Relaxed structures: MgZrPd2

One point defect at a time was put into MgZrPd2: Pd-on-Mg antisite; Pd vacancy. The perfect cell has 32 atoms. Its lattice was held, and the atoms relaxed.

MgZrPd2 (P4/mmm), relaxed in r2SCAN:
{"group": "P4/mmm", "cell": {"a": 3.265, "c": 6.562}, "sites": [["Mg", "1a", 0, 0, 0], ["Pd", "2h", 0.5, 0.5, 0.2483], ["Zr", "1b", 0, 0, 0.5]]}

MgZrPd2 (P4/mmm), relaxed in PBEsol:
{"group": "P4/mmm", "cell": {"a": 3.21, "c": 6.611}, "sites": [["Mg", "1a", 0, 0, 0], ["Pd", "2h", 0.5, 0.5, 0.245], ["Zr", "1b", 0, 0, 0.5]]}

A neutral Pd-on-Mg antisite in MgZrPd2 (P4/mmm), 32-atom cell, relaxed in r2SCAN:
{"group": "I4/mmm", "cell": {"a": 9.234, "c": 13.123}, "sites": [["Mg", "2b", 0, 0, 0.5], ["Mg", "4c", 0, 0.5, 0], ["Mg", "8h", 0.2466, 0.2466, 0], ["Pd", "2a", 0, 0, 0], ["Pd", "16n", 0, 0.243, 0.3741], ["Pd", "16n", 0, 0.259, 0.1234], ["Zr", "4d", 0, 0.5, 0.25], ["Zr", "4e", 0, 0, 0.2313], ["Zr", "8f", 0.25, 0.25, 0.25]]}

A neutral Pd-on-Mg antisite in MgZrPd2 (P4/mmm), 32-atom cell, relaxed in PBEsol:
{"group": "I4/mmm", "cell": {"a": 9.079, "c": 13.221}, "sites": [["Mg", "2b", 0, 0, 0.5], ["Mg", "4c", 0, 0.5, 0], ["Mg", "8h", 0.2465, 0.2465, 0], ["Pd", "2a", 0, 0, 0], ["Pd", "16n", 0, 0.2449, 0.3762], ["Pd", "16n", 0, 0.2573, 0.1212], ["Zr", "4d", 0, 0.5, 0.25], ["Zr", "4e", 0, 0, 0.2344], ["Zr", "8f", 0.25, 0.25, 0.25]]}

A neutral Pd vacancy in MgZrPd2 (P4/mmm), 32-atom cell, relaxed in r2SCAN:
{"group": "I4mm", "cell": {"a": 9.234, "c": 13.123}, "sites": [["Mg", "8d", 0, 0.244, 0.002], ["Mg", "8d", 0, 0.248, 0.4996], ["Pd", "2a", 0, 0, 0.3674], ["Pd", "2a", 0, 0, 0.6277], ["Pd", "2a", 0, 0, 0.8663], ["Pd", "4b", 0, 0.5, 0.1201], ["Pd", "4b", 0, 0.5, 0.3775], ["Pd", "8c", 0.2464, 0.2464, 0.8776], ["Pd", "8c", 0.2486, 0.2486, 0.626], ["Zr", "8d", 0, 0.2479, 0.249], ["Zr", "8d", 0, 0.2548, 0.7513]]}

A neutral Pd vacancy in MgZrPd2 (P4/mmm), 32-atom cell, relaxed in PBEsol:
{"group": "I4mm", "cell": {"a": 9.079, "c": 13.221}, "sites": [["Mg", "8d", 0, 0.2421, 0.0024], ["Mg", "8d", 0, 0.2478, 0.4995], ["Pd", "2a", 0, 0, 0.3747], ["Pd", "2a", 0, 0, 0.6293], ["Pd", "2a", 0, 0, 0.8646], ["Pd", "4b", 0, 0.5, 0.117], ["Pd", "4b", 0, 0.5, 0.3804], ["Pd", "8c", 0.2463, 0.2463, 0.6236], ["Pd", "8c", 0.2475, 0.2475, 0.8787], ["Zr", "8d", 0, 0.2456, 0.2482], ["Zr", "8d", 0, 0.2582, 0.7513]]}
